Crystal record: MgCd2HgTe4 (Cm)

MgCd2HgTe4 was derived from MgCd2HgSe4 (Cm; itself made from CdSe by substitution) by replacing Se by Te.

Method
Structure relaxed by PBEsol in the program VASP. Also run on that structure: the hybrid HSE06@PBE (GPAW) and GLLB-SC (GPAW). Relaxed separately: the machine-learned potential MACE-MPA-0+D3(BJ).

Computing times, on virtual CPUs of a shared server
Method | k-points | One run
PBEsol (VASP) | 6×6×4 | not given
GLLB-SC (GPAW) | 6×6×4 | 5.7 min on 2 CPUs
HSE06@PBE (GPAW) | 3×3×2 | 3.5 min on 2 CPUs
MACE-MPA-0+D3(BJ) | n/a | 1.1 s on 1 CPU
One run is the wall time to compute the 8-atom cell from scratch, at fixed geometry with those k-points, plus any analysis of its bands, orbitals and charges, which differs between methods.

Spin-orbit coupling is left out of the properties listed below, though the crystal holds Hg and Te.

Structure
Monoclinic, Cm (No. 8), with a = 15.218 Å, b = 4.598 Å, c = 7.922 Å, β = 100.1°
Mg 2a (1/4, 0, 0.752)
Te 2a (0.0640, 0, 0.687), 2a (0.5618, 0, 0.186), 2a (0.8116, 0, 0.934), 2a (0.3127, 0, 0.441)
Cd 2a (0.9994, 0, 0.999), 2a (0.5002, 0, 0.500)
Hg 2a (0.7502, 0, 0.251)

Mg has 4 Te at 2.79 to 2.80 Å; Cd has 4 Te at 2.81 Å; Hg has 4 Te at 2.82 to 2.83 Å.

Properties
Band gap (eV): PBEsol gives 0.64, HSE06@PBE gives 1.46, GLLB-SC gives 1.50
Formation energy (eV/atom): PBEsol gives −0.425, MACE-MPA-0+D3(BJ) gives −0.396
Volume per atom (Å³): PBEsol gives 34.11, MACE-MPA-0+D3(BJ) gives 34.72
Bulk modulus (GPa): MACE-MPA-0+D3(BJ) gives 39
Harmonic-mean electron mass (m_e): PBEsol gives 0.063, GLLB-SC gives 0.104
Harmonic-mean hole mass (m_e): PBEsol gives 0.16, GLLB-SC gives 0.23

In PBEsol the gap is direct; the valence edge is mainly Te p; the conduction edge is mainly Te s, Cd s and Hg s.

Stability
At 0 K, MACE-MPA-0+D3(BJ) finds no imaginary vibration in a supercell of 64 atoms.